Relaxed structures: HfMoSi

Films of HfMoSi with (001) faces were cut to different thicknesses. Each has the bulk's composition, and bare surfaces. Indices refer to the conventional cell of the ordered crystal (Pnma). The in-plane lattice was held at the bulk's, and all atoms relaxed.

The (001) surface of HfMoSi (Pnma), 4.1 Å film, relaxed in PBEsol (Quantum ESPRESSO):
6
Lattice="6.9034 0 0 0 3.4579 0 0 0 15.7186" pbc="T T F"
Si 5.197 0.864 6.672
Hf 3.079 2.593 6.659
Mo 0.933 0.864 7.436
Mo 5.97 2.593 8.283
Si 1.706 2.593 9.047
Hf 3.824 0.864 9.06
